Cubic EuOsGa3 from first principles

The starting structure is that of TbOsGa3 (Pm-3m), with Tb replaced by Eu.

Method
VASP relaxed the atoms and the lattice in PBE+U, with PBE PAW potentials (Ga_d, Eu, Os), a 520 eV cutoff, Gaussian smearing of 0.1 eV, U = 6 eV on Eu f and 4×4×4 k-points along the computed cell's own vectors. The spins are collinear and spin–orbit coupling is left out, so no moment has an orbital part. An atom's moment is the part within a sphere round it, so the atoms' moments needn't add up to the cell's. In a test, a search of spin orders like the one below ended with antiparallel spins for three in four known antiferromagnets, and with parallel ones for seven in eight ferromagnets.

Computing times, on virtual CPUs of a shared Intel Xeon server
Method | k-points | Work | Runs | Total CPU time
PBE+U (VASP) | 4×4×4 | 1 cell of 15 atoms, relaxed | 5 | 12 h
A total includes any relaxation, mostly from another method's geometry, and further runs for band edges, spin states, other properties or references, whose cells and meshes can differ.

The PBE+U formation energy is against the pure elements, each relaxed by the same method, and has no fitted corrections. In a test on known compounds, such values lay typically 0.05 eV per atom from measured enthalpies, and over 0.18 in one case of ten. It doesn't show whether the crystal is stable against other compounds.

Structure
The crystal is cubic (Pm-3m). Its 15-atom cell in JSON:
{"lattice_angstrom": [[6.5672, 0.0, 0.0], [0.0, 6.5672, 0.0], [0.0, 0.0, 6.5672]], "species": ["Ga", "Ga", "Ga", "Ga", "Ga", "Ga", "Ga", "Ga", "Ga", "Eu", "Eu", "Eu", "Os", "Os", "Os"], "fractional": [[0.0, 0.0, 0.0], [0.7053, 0.7053, 0.7053], [0.7053, 0.2947, 0.7053], [0.2947, 0.7053, 0.7053], [0.7053, 0.7053, 0.2947], [0.7053, 0.2947, 0.2947], [0.2947, 0.2947, 0.2947], [0.2947, 0.7053, 0.2947], [0.2947, 0.2947, 0.7053], [0.5, 0.0, 0.0], [0.0, 0.0, 0.5], [0.0, 0.5, 0.0], [0.0, 0.5, 0.5], [0.5, 0.5, 0.0], [0.5, 0.0, 0.5]]}

Spin moments in μB, in the same order of atoms:
PBE+U: −0.01 0.00 0.00 0.00 0.00 0.00 0.00 0.00 0.00 6.65 6.65 −6.66 −0.05 −0.05 −0.05

Results
Property | Method and value
Net spin moment of the 15-atom cell | PBE+U gives 6.86 μB
Formation energy | PBE+U gives −0.251 eV/atom
Volume | PBE+U gives 18.88 Å³ per atom

In PBE+U the state given has antiparallel spins that don't cancel, and no gap or one of under 0.1 eV. Its spins started with sizes of 7 μB on Eu. The crystal was first relaxed from a start with parallel spins, and one other pattern of signs was then tried at that geometry. That lay 2 meV per atom of Eu below the first state, so it was relaxed in its turn and is the one given. The first had parallel spins, with a net moment of 20.64 μB for this cell. So small a difference leaves the true order open. The relaxation kept the symmetry of the atoms and their starting spins. Any distortions of under 0.02 Å were then averaged out.